Relaxed structures: Nb3Te

In Nb3Te, a fraction x of the Te atoms was replaced by Se. Every composition used one cell of 8 atoms with 2 of these sites, and the atoms and the lattice relaxed.

Nb3Te (Pm-3n), relaxed in r2SCAN (VASP):
{"group": "Pm-3n", "cell": {"a": 5.266}, "sites": [["Nb", "6c", 0, 0.5, 0.25], ["Te", "2a", 0, 0, 0]]}

Nb3Te (Pm-3n), relaxed in LDA (GPAW):
{"group": "Pm-3n", "cell": {"a": 5.178}, "sites": [["Nb", "6c", 0, 0.5, 0.25], ["Te", "2a", 0, 0, 0]]}

Nb3Te (Pm-3n), relaxed in mBEEF (VASP):
{"group": "Pm-3n", "cell": {"a": 5.219}, "sites": [["Nb", "6c", 0, 0.5, 0.25], ["Te", "2a", 0, 0, 0]]}

Nb3Te (Pm-3n), relaxed in HSE06 (VASP):
{"group": "Pm-3n", "cell": {"a": 5.23}, "sites": [["Nb", "6c", 0, 0.5, 0.25], ["Te", "2a", 0, 0, 0]]}

Nb6TeSe (Pm-3), relaxed in LDA (GPAW):
{"group": "Pm-3", "cell": {"a": 5.117}, "sites": [["Nb", "6f", 0, 0.5, 0.2479], ["Se", "1a", 0, 0, 0], ["Te", "1b", 0.5, 0.5, 0.5]]}

Nb6TeSe (Pm-3), relaxed in mBEEF (VASP):
{"group": "Pm-3", "cell": {"a": 5.162}, "sites": [["Nb", "6f", 0, 0.5, 0.2485], ["Se", "1a", 0, 0, 0], ["Te", "1b", 0.5, 0.5, 0.5]]}

Nb6TeSe (Pm-3), relaxed in HSE06 (VASP):
{"group": "Pm-3", "cell": {"a": 5.17}, "sites": [["Nb", "6f", 0, 0.5, 0.2483], ["Se", "1a", 0, 0, 0], ["Te", "1b", 0.5, 0.5, 0.5]]}

Nb3Se (Pm-3n), relaxed in mBEEF (VASP):
{"group": "Pm-3n", "cell": {"a": 5.093}, "sites": [["Nb", "6c", 0, 0.5, 0.25], ["Se", "2a", 0, 0, 0]]}

Nb3Se (Pm-3n), relaxed in HSE06 (VASP):
{"group": "Pm-3n", "cell": {"a": 5.094}, "sites": [["Nb", "6c", 0, 0.5, 0.25], ["Se", "2a", 0, 0, 0]]}
